Relaxed structures: CoSi

Biaxial strain was applied to CoSi in the (001) plane. Positive strain is tensile. The atoms and the rest of the lattice relaxed, so that the only stress is the imposed one.

CoSi (P213), +1.2% biaxial strain in the (001) plane, relaxed in PBEsol (VASP):
{"group": "P2_12_12_1", "cell": {"a": 4.347, "b": 4.439, "c": 4.439}, "sites": [["Co", "4a", 0.1455, 0.1449, 0.1451], ["Si", "4a", 0.1562, 0.3427, 0.657]]}

CoSi (P213), +2.4% biaxial strain in the (001) plane, relaxed in PBEsol (VASP):
{"group": "P2_12_12_1", "cell": {"a": 4.311, "b": 4.491, "c": 4.491}, "sites": [["Co", "4a", 0.145, 0.1437, 0.1443], ["Si", "4a", 0.1557, 0.3421, 0.6574]]}

CoSi (P213), +3.6% biaxial strain in the (001) plane, relaxed in PBEsol (VASP):
{"group": "P2_12_12_1", "cell": {"a": 4.278, "b": 4.544, "c": 4.544}, "sites": [["Co", "4a", 0.1443, 0.142, 0.1432], ["Si", "4a", 0.1551, 0.3416, 0.658]]}

CoSi (P213), +3.6% biaxial strain in the (001) plane, other dimensions held, relaxed in PBEsol (VASP):
{"group": "P2_12_12_1", "cell": {"a": 4.386, "b": 4.544, "c": 4.544}, "sites": [["Co", "4a", 0.1428, 0.1413, 0.1424], ["Si", "4a", 0.156, 0.3416, 0.659]]}
